Tetragonal WFe2Ni from first principles

This crystal was built from WCo2Ni (I4/mmm) by replacing Co by Ru, then replacing Ru by Fe.

The geometry is from r2SCAN (our DFT code, 500 eV cutoff) under symmetry constraints. Values from PBEsol (our DFT code), the machine-learned potential PET-OMat-S and OFR2 (VASP) follow a separate relaxation.

Computing times, on virtual CPUs of a shared AMD EPYC server
Method | k-points | One run
r2SCAN (our DFT code) | 14×14×14 | 88 s on 1 CPU
PBEsol (our DFT code) | 14×14×14 | 61 s on 1 CPU
r2SCAN+SOC (VASP) | 14×14×14 | not given
r2SCAN (our DFT code, second run) | 14×14×14 | 60 s on 1 CPU
OFR2 (VASP) | 14×14×14 | not given
RPA@PBEsol (VASP) | n/a | not given
PET-OMat-S | n/a | under 1 s on 1 CPU
One run is the wall time to compute the 4-atom cell from scratch, at fixed geometry with those k-points, plus any analysis of its bands, orbitals and charges, which differs between methods. The RPA's time for a cell covers about twenty starts of its program, on the primitive cell and several k-meshes, which count as one run.

r2SCAN tends to overstate a metal's moments. OFR2 is an orbital-free form of r2SCAN, made for metals, which takes the density's Laplacian in place of the kinetic energy density. The density of states is a broadened average over interpolated bands, and can be 20% or more from the value at the Fermi level itself. Bulk WFe2Ni was computed with parallel spins. At its relaxed geometry under PBEsol, one antiparallel start ends about 75 meV per magnetic atom higher, and no other order was tried. That test may not hold for r2SCAN, which finds much larger moments.

The crystal is tetragonal (I4/mmm). Its primitive cell in fractional coordinates:
a, b, c = 4.51, 4.51, 4.51 Å; α, β, γ = 132.78°, 132.78°, 68.99°
Fe 0.75 0.25 0.5
Fe 0.25 0.75 0.5
Ni 0.5 0.5 0
W 0 0 0

Property | r2SCAN | PBEsol | PET-OMat-S | OFR2
Formation energy (eV/atom) | 0.180 | −0.004 | 0.037 | 0.064
Spin moment per atom (μB) | 0.88 | 0.67 | n/a | 0.75
Volume per atom (Å³) | 12.12 | 11.64 | 12.17 | 11.75
Bulk modulus (GPa) | n/a | 263 | 180 | n/a
Density of states at E_F (states/eV per atom) | 0.76 | 0.96 | n/a | 0.85
Shear modulus (GPa) | n/a | 117 | 87 | n/a
Debye temperature from elasticity (K) | n/a | 447 | 387 | n/a
Highest phonon at Γ (cm⁻¹) | 266 | 257 | 245 | n/a

It has no band gap in r2SCAN, and the states at the Fermi level are mainly Fe d and W d. The hybrid HSE06 in our DFT code has no result, as its electronic state failed the program's own checks.

At 0 K, r2SCAN finds no imaginary vibration at the zone centre. In r2SCAN it is unstable against its elements. The RPA's numerical error is about 5 meV per atom in a crystal with a clear gap and 15 in one without (40 in a magnetic metal), or at times three times that, so it doesn't resolve smaller differences. Its formation energies count from magnetic elements whose own energies can be 0.1 to 0.2 eV per atom off. In RPA@PBEsol (VASP), at the r2SCAN geometry and so with some strain energy, this crystal's formation energy from the elements is 0.092 eV/atom.